Computed properties of Ru3Ni2Ge2Si3 (Cmmm)

Ru3Ni2Ge2Si3 was derived from Co3Ni2Ge2Si3 (Cmmm; itself made from CoSi by substitution) by replacing Co by Ru.

VASP relaxed the cell in PBE+D3(BJ), with PBE PAW potentials (Si, Ni, Ge_d, Ru_pv), a 500 eV cutoff, Gaussian smearing of 0.1 eV.

Computing times, on virtual CPUs of a shared server
Method | k-points | One run
PBE+D3(BJ) (VASP) | 12×8×8 | 2.7 min on 8 CPUs
One run is the wall time to compute the 10-atom cell from scratch, at fixed geometry with those k-points, plus any analysis of its bands, orbitals and charges, which differs between methods.

A machine-learned potential finds that this structure, once disturbed, distorts and gains at least 37 meV per atom. The density of states is a broadened average over interpolated bands, and can be 20% or more from the value at the Fermi level itself. The properties listed below are for a state with no moment on Ni.

data_Ru3Ni2Ge2Si3
_symmetry_space_group_name_H-M 'Cmmm'
_symmetry_Int_Tables_number 65
_cell_length_a 4.142
_cell_length_b 20.715
_cell_length_c 2.901
_cell_angle_alpha 90
_cell_angle_beta 90
_cell_angle_gamma 90
loop_
_atom_site_label
_atom_site_fract_x
_atom_site_fract_y
_atom_site_fract_z
Si1 0 0.4013 0.5
Si2 0 0 0.5
Ru1 0 0.0984 0
Ru2 0 0.5 0
Ni1 0 0.3105 0
Ge1 0 0.2048 0.5

Property | PBE+D3(BJ)
Formation energy (eV/atom) | −0.471
Volume per atom (Å³) | 12.44
Density of states at E_F (states/eV per atom) | 0.32

It has no band gap in PBE+D3(BJ), and the states at the Fermi level are mainly Ni d and Ru d.